Computed properties of Pb2GeO4 (Pmc21)

Pb2GeO4 was built from Pb3O4 (Pbam) by replacing 33.3% of the Pb by Ge in an ordered pattern.

Method
r2SCAN: meta-GGA DFT (VASP), gave the structure
HSE06: hybrid DFT (VASP), at the r2SCAN geometry
PBEsol: plane-wave DFT (GPAW), relaxed for itself

Computing times, on virtual CPUs of a shared Intel Xeon server
Method | k-points | One run
r2SCAN (VASP) | 3×3×3 | not given
PBEsol (GPAW) | 3×3×3 | 5.7 min on 8 CPUs
HSE06 (VASP) | 2×2×2 | not given
One run is the wall time to compute the 28-atom cell from scratch, at fixed geometry with those k-points, plus any analysis of its bands, orbitals and charges, which differs between methods.

Spin-orbit coupling is left out of the properties listed below, though the crystal holds Pb.

Structure
data_Pb2GeO4
_symmetry_space_group_name_H-M 'Pmc21'
_symmetry_Int_Tables_number 26
_cell_length_a 6.542
_cell_length_b 8.614
_cell_length_c 8.571
_cell_angle_alpha 90
_cell_angle_beta 90
_cell_angle_gamma 90
loop_
_atom_site_label
_atom_site_fract_x
_atom_site_fract_y
_atom_site_fract_z
O1 0 0.6509 0.1411
O2 0 0.1382 0.3742
O3 0.5 0.6047 0.0746
O4 0.5 0.119 0.3761
O5 0.2804 0.0903 0.6828
O6 0.2214 0.4382 0.3203
Pb1 0.2502 0.2516 0.4881
Ge1 0 0.4271 0.177
Pb2 0 0.1322 0.8516
Ge2 0.5 0.0571 0.1606
Pb3 0.5 0.6026 0.3622

Stability
Its r2SCAN energy of mixing from Pb3O4 and Ge3O4 in the P42/mbc structure is +113 meV/atom.

Properties
Property | Method and value
Band gap (eV) | r2SCAN gives 0.53, HSE06 gives 1.08, PBEsol gives 0.43
Formation energy (eV/atom) | r2SCAN gives −1.189, PBEsol gives −1.096
Volume per atom (Å³) | r2SCAN gives 17.25, PBEsol gives 17.02
Harmonic-mean electron mass (m_e) | r2SCAN gives 0.377, PBEsol gives 0.340

In r2SCAN the gap is direct; the valence edge is mainly O p and Ge s; the conduction edge is mainly O p and Pb s. In VASP, PBEsol gives a band gap of 0.32 eV (while in GPAW it gives 0.43 eV). The machine-learned potential MACE-MPA-0 disagrees on the volume per atom, giving 18.47 Å³.